Tetragonal TaIrNi2 from first principles

TaIrNi2 was built from TaCoNi2 (P4/mmm) by replacing Co by Ir.

Method
The geometry is from r2SCAN (our DFT code, 500 eV cutoff) under symmetry constraints. Values from the hybrid HSE06 (our DFT code), PBEsol (our DFT code) and the machine-learned potential SevenNet-l3i5 follow a separate relaxation.

Computing times, on virtual CPUs of a shared AMD EPYC server
Method | k-points | One run
r2SCAN (our DFT code) | 10×10×9 | 44 s on 1 CPU
PBEsol (our DFT code) | 10×10×9 | 26 s on 1 CPU
r2SCAN+SOC (VASP) | 10×10×9 | not given
r2SCAN+rVV10 (our DFT code) | 10×10×9 | 77 s on 1 CPU
OFR2 (VASP) | 10×10×9 | not given
HSE06 (our DFT code) | 8×8×7 | 51 s on 2 CPUs
HSE12s (our DFT code) | 8×8×7 | 58 s on 2 CPUs
RPA@PBEsol (VASP) | n/a | not given
SevenNet-l3i5 | n/a | under 1 s on 1 CPU
One run is the wall time to compute the 4-atom cell from scratch, at fixed geometry with those k-points, plus any analysis of its bands, orbitals and charges, which differs between methods. The RPA's time for a cell covers about twenty starts of its program, on the primitive cell and several k-meshes, which count as one run.

The properties listed below are for a state with no moment on Ni. HSE06 tends to make a metal's bands too wide and its moments too large, so a GGA is often nearer to measurement. The density of states is a broadened average over interpolated bands, and can be 20% or more from the value at the Fermi level itself.

Properties
Property | Method and value
Formation energy (eV/atom) | r2SCAN gives −0.467, HSE06 gives −0.469, PBEsol gives −0.473, SevenNet-l3i5 gives −0.430
Volume per atom (Å³) | r2SCAN gives 13.06, HSE06 gives 12.97, PBEsol gives 12.92, SevenNet-l3i5 gives 13.48
Bulk modulus (GPa) | r2SCAN gives 273, HSE06 gives 275, PBEsol gives 277, SevenNet-l3i5 gives 255
Density of states at E_F (states/eV per atom) | r2SCAN gives 0.32, HSE06 gives 0.24, PBEsol gives 0.36
Shear modulus (GPa) | r2SCAN gives 130, HSE06 gives 132, PBEsol gives 133, SevenNet-l3i5 gives 67
Debye temperature from elasticity (K) | r2SCAN gives 408, HSE06 gives 410, PBEsol gives 412, SevenNet-l3i5 gives 297

It has no band gap in r2SCAN, and the states at the Fermi level are mainly Ni d and Ta d. It has none in HSE06 or HSE12s either.

Stability
At 0 K, PBEsol finds no imaginary vibration at the zone centre. The RPA's numerical error is about 5 meV per atom in a crystal with a clear gap and 15 in one without (40 in a magnetic metal), or at times three times that, so it doesn't resolve smaller differences. Its formation energies count from magnetic elements whose own energies can be 0.1 to 0.2 eV per atom off. In RPA@PBEsol (VASP), at the r2SCAN geometry and so with some strain energy, this crystal's formation energy from the elements is −0.456 eV/atom.

Structure
The crystal is tetragonal (P4/mmm). Its primitive cell in JSON:
{"lattice_angstrom": [[3.7208, 0.0, 0.0], [0.0, 3.7208, 0.0], [0.0, 0.0, 3.7725]], "species": ["Ir", "Ni", "Ni", "Ta"], "fractional": [[0.5, 0.5, 0.0], [0.0, 0.5, 0.5], [0.5, 0.0, 0.5], [0.0, 0.0, 0.0]]}